Relaxed structures: Zr3WN6

In Zr3WN6, one W atom in 4 was replaced by V, Nb or Mo. All runs used one cell of 40 atoms, in which the atoms and the lattice relaxed.

Zr3WN6 (Cmc21), relaxed in B3LYP+SOC:
{"group": "Cmc2_1", "cell": {"a": 8.652, "b": 11.051, "c": 5.348}, "sites": [["N", "4a", 0, 0.2895, 0.2681], ["N", "4a", 0, 0.4552, 0.7796], ["N", "8b", 0.1617, 0.019, 0.2193], ["N", "8b", 0.1619, 0.2285, 0.7473], ["W", "4a", 0, 0.2987, 0.9155], ["Zr", "4a", 0, 0.0946, 0.4986], ["Zr", "8b", 0.1963, 0.4045, 0.4429]]}

V substituting for W in Zr3WN6 (Cmc21), 1 in 4, relaxed in r2SCAN:
40
Lattice="-8.6138 0 0 4.3069 -5.4344 5.2807 -4.3069 5.4342 5.2806" pbc="T T T"
N -4.307 -0.501 1.165
N -7.223 -0.181 1.476
N -1.391 -0.181 1.476
Zr -8.614 1.045 2.692
Zr -5.949 -1.095 2.877
Zr -2.665 -1.095 2.877
W -4.307 2.172 3.078
N -4.307 0.451 3.779
N -4.307 -2.332 3.858
N -8.614 3.118 3.906
N -1.408 -2.522 3.991
N 1.408 -2.522 3.991
N -5.711 2.918 3.997
N -2.903 2.918 3.997
N -7.211 0.175 4.112
N -1.403 0.175 4.112
Zr 0 -1.037 5.298
Zr -4.307 4.414 5.292
Zr -1.659 -4.39 5.569
Zr 1.659 -4.39 5.569
Zr -6.019 1.103 5.573
Zr -2.595 1.103 5.573
W -4.307 -2.17 5.736
V -8.614 3.259 5.743
N 0 -3.108 6.477
N -4.307 -0.451 6.462
N -4.307 2.338 6.479
N -5.716 -2.916 6.649
N -2.898 -2.916 6.649
N -9.975 2.537 6.63
N -7.253 2.537 6.63
N -7.215 -0.191 6.76
N -1.399 -0.191 6.76
Zr -8.614 1.065 7.899
Zr -5.957 -1.081 8.235
Zr -2.657 -1.081 8.235
W -4.307 2.176 8.36
N -4.307 0.456 9.102
N -7.214 0.194 9.395
N -1.4 0.194 9.395

V substituting for W in Zr3WN6 (Cmc21), 1 in 4, relaxed in PBEsol:
40
Lattice="-8.5487 0 0 4.2744 -5.3871 5.2587 -4.2744 5.3825 5.254" pbc="T T T"
N -4.274 -0.482 1.165
N -7.171 -0.177 1.464
N -1.378 -0.177 1.464
Zr -8.549 1.036 2.676
Zr -5.897 -1.083 2.863
Zr -2.651 -1.083 2.863
W -4.274 2.15 3.059
N -4.274 -2.327 3.827
N -4.274 0.427 3.775
N -8.549 3.076 3.878
N -1.408 -2.506 3.988
N 1.408 -2.506 3.988
N -5.678 2.885 3.99
N -2.871 2.885 3.99
N -7.156 0.169 4.088
N -1.393 0.169 4.088
Zr 0 -1.031 5.271
Zr -4.274 4.372 5.263
Zr -1.637 -4.356 5.544
Zr 1.637 -4.356 5.544
Zr -5.961 1.084 5.545
Zr -2.587 1.084 5.545
W -4.274 -2.152 5.706
V -8.549 3.224 5.713
N 0 -3.068 6.435
N -4.274 -0.429 6.439
N -4.274 2.33 6.434
N -5.683 -2.886 6.633
N -2.866 -2.886 6.633
N -9.908 2.517 6.607
N -7.189 2.517 6.607
N -7.16 -0.194 6.724
N -1.388 -0.194 6.724
Zr -8.549 1.051 7.861
Zr -5.905 -1.07 8.195
Zr -2.643 -1.07 8.195
W -4.274 2.152 8.317
N -4.274 0.431 9.069
N -7.162 0.189 9.345
N -1.387 0.189 9.345

Nb substituting for W in Zr3WN6 (Cmc21), 1 in 4, relaxed in r2SCAN:
40
Lattice="-8.6166 0 0 4.3083 -5.4566 5.3349 -4.3083 5.4307 5.3085" pbc="T T T"
N -4.308 -0.439 1.227
N -7.218 -0.189 1.489
N -1.399 -0.189 1.489
Zr -8.617 1.045 2.7
Zr -5.968 -1.081 2.932
Zr -2.649 -1.081 2.932
W -4.308 2.17 3.113
N -8.617 3.095 3.733
N -4.308 0.455 3.846
N -4.308 -2.331 3.885
N -1.396 -2.516 4.036
N 1.396 -2.516 4.036
N -5.717 2.92 4.028
N -2.899 2.92 4.028
N -7.218 0.196 4.151
N -1.398 0.196 4.151
Zr 0 -1.046 5.337
Zr -4.308 4.413 5.327
Zr -1.656 -4.411 5.633
Zr 1.656 -4.411 5.633
Zr -5.991 1.061 5.636
Zr -2.626 1.061 5.636
Nb -8.617 3.237 5.717
W -4.308 -2.192 5.764
N -4.308 -0.468 6.497
N -4.308 2.325 6.545
N 0 -3.114 6.564
N -5.724 -2.941 6.658
N -2.892 -2.941 6.658
N -10.034 2.478 6.731
N -7.199 2.478 6.731
N -7.219 -0.225 6.806
N -1.397 -0.225 6.806
Zr -8.617 1.022 7.989
Zr -5.973 -1.104 8.27
Zr -2.644 -1.104 8.27
W -4.308 2.159 8.43
N -4.308 0.431 9.175
N -7.213 0.168 9.473
N -1.404 0.168 9.473

Nb substituting for W in Zr3WN6 (Cmc21), 1 in 4, relaxed in PBEsol:
40
Lattice="-8.5562 0 0 4.2781 -5.4039 5.3067 -4.2781 5.3786 5.2807" pbc="T T T"
N -4.278 -0.418 1.236
N -7.169 -0.186 1.475
N -1.388 -0.186 1.475
Zr -8.556 1.032 2.679
Zr -5.917 -1.071 2.914
Zr -2.639 -1.071 2.914
W -4.278 2.145 3.091
N -8.556 3.052 3.704
N -4.278 0.431 3.842
N -4.278 -2.326 3.851
N -1.396 -2.501 4.029
N 1.396 -2.501 4.029
N -5.687 2.883 4.019
N -2.87 2.883 4.019
N -7.168 0.191 4.123
N -1.388 0.191 4.123
Zr 0 -1.036 5.304
Zr -4.278 4.368 5.295
Zr -1.634 -4.37 5.6
Zr 1.634 -4.37 5.6
Zr -5.939 1.051 5.602
Zr -2.617 1.051 5.602
W -4.278 -2.168 5.731
Nb -8.556 3.21 5.683
N 0 -3.067 6.513
N -4.278 -0.443 6.477
N -4.278 2.32 6.496
N -5.694 -2.906 6.638
N -2.862 -2.906 6.638
N -9.971 2.467 6.706
N -7.141 2.467 6.706
N -7.169 -0.219 6.765
N -1.387 -0.219 6.765
Zr -8.556 1.014 7.943
Zr -5.923 -1.091 8.224
Zr -2.633 -1.091 8.224
W -4.278 2.133 8.381
N -4.278 0.405 9.141
N -7.164 0.166 9.416
N -1.392 0.166 9.416

Mo substituting for W in Zr3WN6 (Cmc21), 1 in 4, relaxed in r2SCAN:
40
Lattice="-8.589 0 0 4.2945 -5.4617 5.3154 -4.2945 5.4675 5.3213" pbc="T T T"
N -4.294 -0.472 1.184
N -7.201 -0.209 1.487
N -1.388 -0.209 1.487
Zr -8.589 1.037 2.671
Zr -5.968 -1.049 2.951
Zr -2.621 -1.049 2.951
W -4.294 2.2 3.104
N -4.294 0.475 3.836
N -4.294 -2.321 3.881
N -8.589 3.144 3.893
N -1.402 -2.513 4.014
N 1.402 -2.513 4.014
N -5.696 2.953 4.019
N -2.893 2.953 4.019
N -7.199 0.206 4.145
N -1.39 0.206 4.145
Zr 0 -1.037 5.329
Zr -4.294 4.428 5.331
Zr -1.677 -4.415 5.613
Zr 1.677 -4.415 5.613
Zr -5.974 1.053 5.612
Zr -2.615 1.053 5.612
W -4.294 -2.194 5.765
Mo -8.589 3.27 5.77
N 0 -3.138 6.535
N -4.294 -0.467 6.494
N -4.294 2.327 6.539
N -5.696 -2.949 6.678
N -2.893 -2.949 6.678
N -9.985 2.52 6.678
N -7.193 2.52 6.678
N -7.201 -0.2 6.806
N -1.388 -0.2 6.806
Zr -8.589 1.05 7.988
Zr -5.972 -1.042 8.277
Zr -2.617 -1.042 8.277
W -4.294 2.201 8.424
N -4.294 0.475 9.156
N -7.201 0.214 9.465
N -1.388 0.214 9.465

Mo substituting for W in Zr3WN6 (Cmc21), 1 in 4, relaxed in PBEsol:
40
Lattice="-8.5265 0 0 4.2633 -5.4095 5.2877 -4.2633 5.4153 5.2936" pbc="T T T"
N -4.263 -0.451 1.186
N -7.15 -0.207 1.473
N -1.376 -0.207 1.473
Zr -8.527 1.028 2.653
Zr -5.914 -1.038 2.934
Zr -2.612 -1.038 2.934
W -4.263 2.178 3.084
N -4.263 -2.314 3.846
N -4.263 0.452 3.825
N -8.527 3.1 3.861
N -1.402 -2.496 4.009
N 1.402 -2.496 4.009
N -5.665 2.918 4.012
N -2.862 2.918 4.012
N -7.148 0.204 4.118
N -1.379 0.204 4.118
Zr 0 -1.028 5.297
Zr -4.263 4.385 5.298
Zr -1.655 -4.374 5.582
Zr 1.655 -4.374 5.582
Zr -5.921 1.043 5.58
Zr -2.606 1.043 5.58
W -4.263 -2.172 5.732
Mo -8.527 3.24 5.736
N 0 -3.093 6.486
N -4.263 -0.445 6.47
N -4.263 2.319 6.489
N -5.665 -2.914 6.659
N -2.862 -2.914 6.659
N -9.922 2.504 6.657
N -7.131 2.504 6.657
N -7.149 -0.198 6.766
N -1.377 -0.198 6.766
Zr -8.527 1.041 7.942
Zr -5.918 -1.031 8.232
Zr -2.608 -1.031 8.232
W -4.263 2.179 8.375
N -4.263 0.453 9.118
N -7.15 0.213 9.41
N -1.377 0.213 9.41

Mo substituting for W in Zr3WN6 (Cmc21), 1 in 4, relaxed in B3LYP+SOC:
40
Lattice="-8.647 0 0 4.3235 -5.5204 5.3411 -4.3235 5.5274 5.3482" pbc="T T T"
N -4.323 -0.497 1.185
N -7.249 -0.211 1.498
N -1.398 -0.211 1.498
Zr -8.647 1.042 2.679
Zr -6.015 -1.054 2.972
Zr -2.632 -1.054 2.972
W -4.323 2.227 3.124
N -4.323 -2.323 3.913
N -4.323 0.498 3.851
N -8.647 3.205 3.93
N -1.402 -2.523 4.019
N 1.402 -2.523 4.019
N -5.724 3.002 4.024
N -2.923 3.002 4.024
N -7.247 0.209 4.17
N -1.399 0.209 4.17
Zr 0 -1.041 5.35
Zr -4.323 4.482 5.353
Zr -1.696 -4.468 5.646
Zr 1.696 -4.468 5.646
Zr -6.022 1.06 5.645
Zr -2.625 1.06 5.645
W -4.323 -2.22 5.798
Mo -8.647 3.304 5.805
N -4.323 -0.49 6.524
N 0 -3.194 6.579
N -4.323 2.33 6.583
N -5.724 -2.998 6.697
N -2.923 -2.998 6.697
N -10.041 2.532 6.696
N -7.253 2.532 6.696
N -7.248 -0.201 6.844
N -1.399 -0.201 6.844
Zr -8.647 1.056 8.021
Zr -6.019 -1.046 8.325
Zr -2.628 -1.046 8.325
W -4.323 2.229 8.469
N -4.323 0.5 9.198
N -7.249 0.217 9.516
N -1.398 0.217 9.516
